Relaxed structures: AlP

Superlattices of AlP and AlAs were built with (001) interfaces. Each has n planes of P and then n of As, and n was varied. Each stands free: its atoms and lattice relaxed, so the two kinds of layer share one in-plane lattice. The two pure crystals are given unstrained, in the same structure.

Al2AsP (P-4m2), 1 + 1 superlattice, relaxed in PBE (VASP):
{"group": "P-4m2", "cell": {"a": 3.972, "c": 5.616}, "sites": [["Al", "2g", 0, 0.5, 0.2591], ["As", "1b", 0.5, 0.5, 0], ["P", "1d", 0, 0, 0.5]]}

Al2AsP (P-4m2), 2 + 2 superlattice, relaxed in PBE (VASP):
{"group": "P-4m2", "cell": {"a": 3.974, "c": 11.22}, "sites": [["Al", "1b", 0.5, 0.5, 0], ["Al", "1c", 0.5, 0.5, 0.5], ["Al", "2e", 0, 0, 0.2595], ["As", "2g", 0, 0.5, 0.8702], ["P", "2g", 0, 0.5, 0.3798]]}

Al2AsP (P-4m2), 3 + 3 superlattice, relaxed in PBE (VASP):
{"group": "P-4m2", "cell": {"a": 3.975, "c": 16.829}, "sites": [["Al", "2g", 0, 0.5, 0.2597], ["Al", "2g", 0, 0.5, 0.58], ["Al", "2g", 0, 0.5, 0.9134], ["As", "1a", 0, 0, 0], ["As", "2f", 0.5, 0.5, 0.1731], ["P", "1c", 0.5, 0.5, 0.5], ["P", "2e", 0, 0, 0.3399]]}

Al2AsP (P-4m2), 4 + 4 superlattice, relaxed in PBE (VASP):
{"group": "P-4m2", "cell": {"a": 3.975, "c": 22.438}, "sites": [["Al", "1a", 0, 0, 0], ["Al", "1d", 0, 0, 0.5], ["Al", "2e", 0, 0, 0.2597], ["Al", "2f", 0.5, 0.5, 0.1299], ["Al", "2f", 0.5, 0.5, 0.38], ["As", "2g", 0, 0.5, 0.065], ["As", "2g", 0, 0.5, 0.8052], ["P", "2g", 0, 0.5, 0.3199], ["P", "2g", 0, 0.5, 0.56]]}
